Orthorhombic Pt3Fe2Co from first principles

Pt3Fe2Co was derived from Mn3Fe2Co (Pm; itself made from Fe by substitution) by replacing Mn by Pt.

Structure relaxed by PBEsol in the program VASP. Also run on that structure: TM (VASP). Relaxed separately: the machine-learned potential PET-OMat-S and r2SCAN (GPAW).

Computing times, on virtual CPUs of a shared Intel Xeon server
Method | k-points | One run
PBEsol (VASP) | 15×9×5 | not given
TM (VASP) | 15×9×5 | not given
r2SCAN (GPAW) | 15×9×5 | 15 min on 8 CPUs
PET-OMat-S | n/a | under 1 s on 1 CPU
PBEsol+DMFT (w2dynamics) | 14×8×6 | not given
One run is the wall time to compute the 6-atom cell from scratch, at fixed geometry with those k-points, plus any analysis of its bands, orbitals and charges, which differs between methods. DMFT's k-points and times are for primitive cells, which can have fewer atoms, and one run covers its bands and all the iterations of its loop.

TM is Tao and Mo's meta-GGA, which comes from an expansion of the density matrix. The density of states is a broadened average over interpolated bands, and can be 20% or more from the value at the Fermi level itself. Bulk Pt3Fe2Co was computed with parallel spins. At its relaxed geometry under PBEsol, one antiparallel start ends about 135 meV per magnetic atom higher, and no other order was tried.

Orthorhombic, Pmm2 (No. 25), with a = 2.672 Å, b = 4.123 Å, c = 7.222 Å
Pt 1c (1/2, 0, 0.032), 1d (1/2, 1/2, 0.468), 1b (0, 1/2, 0.811)
Fe 1a (0, 0, 0.357), 1b (0, 1/2, 0.161)
Co 1c (1/2, 0, 0.672)

Property | PBEsol | PET-OMat-S | TM | r2SCAN
Formation energy (eV/atom) | −0.079 | −0.113 | n/a | n/a
Spin moment per atom (μB) | 1.40 | n/a | 1.45 | 1.54
Volume per atom (Å³) | 13.26 | 13.81 | n/a | 13.90
Bulk modulus (GPa) | n/a | 160 | n/a | n/a
Density of states at E_F (states/eV per atom) | 0.91 | n/a | 0.74 | 0.65

It has no band gap in PBEsol, and the states at the Fermi level are mainly Fe d, Co d and Pt d. Dynamical mean-field theory (PBEsol+DMFT in w2dynamics; U = 7.3 eV and J = 0.88 eV on Co d; U = 6.6 eV and J = 0.82 eV on Fe d) describes the paramagnet at 600 K. Such results depend on U and J. The paramagnet is a bad metal, in which d electrons of Fe scatter too strongly to form quasiparticles, so it has no mass enhancement. It has unscreened d moments of up to 2.3 μB.

At 0 K, PET-OMat-S finds no imaginary vibration in a supercell of 48 atoms.